Relaxed structures: Ba2Mg4GaSn3

A uniaxial stress strained Ba2Mg4GaSn3 along [001]. Positive strain is tensile. The atoms and the rest of the lattice relaxed, so that the only stress is the imposed one.

Ba2Mg4GaSn3 (P-4m2), relaxed in PBEsol (VASP):
{"group": "P-4m2", "cell": {"a": 4.77, "c": 12.134}, "sites": [["Ba", "2g", 0, 0.5, 0.2534], ["Ga", "1c", 0.5, 0.5, 0.5], ["Mg", "1a", 0, 0, 0], ["Mg", "1b", 0.5, 0.5, 0], ["Mg", "2g", 0, 0.5, 0.6298], ["Sn", "1d", 0, 0, 0.5], ["Sn", "2g", 0, 0.5, 0.8614]]}

Ba2Mg4GaSn3 (P-4m2), +0.5% uniaxial strain along [001], relaxed in r2SCAN (VASP):
{"group": "P-4m2", "cell": {"a": 4.818, "c": 12.253}, "sites": [["Ba", "2g", 0, 0.5, 0.2534], ["Ga", "1c", 0.5, 0.5, 0.5], ["Mg", "1a", 0, 0, 0], ["Mg", "1b", 0.5, 0.5, 0], ["Mg", "2g", 0, 0.5, 0.6293], ["Sn", "1d", 0, 0, 0.5], ["Sn", "2g", 0, 0.5, 0.8623]]}

Ba2Mg4GaSn3 (P-4m2), +0.5% uniaxial strain along [001], relaxed in PBEsol (VASP):
{"group": "P-4m2", "cell": {"a": 4.761, "c": 12.195}, "sites": [["Ba", "2g", 0, 0.5, 0.2534], ["Ga", "1c", 0.5, 0.5, 0.5], ["Mg", "1a", 0, 0, 0], ["Mg", "1b", 0.5, 0.5, 0], ["Mg", "2g", 0, 0.5, 0.6301], ["Sn", "1d", 0, 0, 0.5], ["Sn", "2g", 0, 0.5, 0.8612]]}

Ba2Mg4GaSn3 (P-4m2), +1% uniaxial strain along [001], relaxed in r2SCAN (VASP):
{"group": "P-4m2", "cell": {"a": 4.811, "c": 12.314}, "sites": [["Ba", "2g", 0, 0.5, 0.2533], ["Ga", "1c", 0.5, 0.5, 0.5], ["Mg", "1a", 0, 0, 0], ["Mg", "1b", 0.5, 0.5, 0], ["Mg", "2g", 0, 0.5, 0.6295], ["Sn", "1d", 0, 0, 0.5], ["Sn", "2g", 0, 0.5, 0.8621]]}

Ba2Mg4GaSn3 (P-4m2), +1% uniaxial strain along [001], relaxed in PBEsol (VASP):
{"group": "P-4m2", "cell": {"a": 4.754, "c": 12.255}, "sites": [["Ba", "2g", 0, 0.5, 0.2533], ["Ga", "1c", 0.5, 0.5, 0.5], ["Mg", "1a", 0, 0, 0], ["Mg", "1b", 0.5, 0.5, 0], ["Mg", "2g", 0, 0.5, 0.6304], ["Sn", "1d", 0, 0, 0.5], ["Sn", "2g", 0, 0.5, 0.861]]}

Ba2Mg4GaSn3 (P-4m2), +1.5% uniaxial strain along [001], relaxed in r2SCAN (VASP):
{"group": "P-4m2", "cell": {"a": 4.804, "c": 12.375}, "sites": [["Ba", "2g", 0, 0.5, 0.2533], ["Ga", "1c", 0.5, 0.5, 0.5], ["Mg", "1a", 0, 0, 0], ["Mg", "1b", 0.5, 0.5, 0], ["Mg", "2g", 0, 0.5, 0.6296], ["Sn", "1d", 0, 0, 0.5], ["Sn", "2g", 0, 0.5, 0.8619]]}

Ba2Mg4GaSn3 (P-4m2), +1.5% uniaxial strain along [001], relaxed in PBEsol (VASP):
{"group": "P-4m2", "cell": {"a": 4.746, "c": 12.316}, "sites": [["Ba", "2g", 0, 0.5, 0.2533], ["Ga", "1c", 0.5, 0.5, 0.5], ["Mg", "1a", 0, 0, 0], ["Mg", "1b", 0.5, 0.5, 0], ["Mg", "2g", 0, 0.5, 0.6306], ["Sn", "1d", 0, 0, 0.5], ["Sn", "2g", 0, 0.5, 0.8608]]}

Ba2Mg4GaSn3 (P-4m2), +1.5% uniaxial strain along [001], other dimensions held, relaxed in r2SCAN (VASP):
{"group": "P-4m2", "cell": {"a": 4.826, "c": 12.375}, "sites": [["Ba", "2g", 0, 0.5, 0.2533], ["Ga", "1c", 0.5, 0.5, 0.5], ["Mg", "1a", 0, 0, 0], ["Mg", "1b", 0.5, 0.5, 0], ["Mg", "2g", 0, 0.5, 0.6293], ["Sn", "1d", 0, 0, 0.5], ["Sn", "2g", 0, 0.5, 0.862]]}

Ba2Mg4GaSn3 (P-4m2), +1.5% uniaxial strain along [001], other dimensions held, relaxed in PBEsol (VASP):
{"group": "P-4m2", "cell": {"a": 4.77, "c": 12.316}, "sites": [["Ba", "2g", 0, 0.5, 0.2533], ["Ga", "1c", 0.5, 0.5, 0.5], ["Mg", "1a", 0, 0, 0], ["Mg", "1b", 0.5, 0.5, 0], ["Mg", "2g", 0, 0.5, 0.6302], ["Sn", "1d", 0, 0, 0.5], ["Sn", "2g", 0, 0.5, 0.861]]}
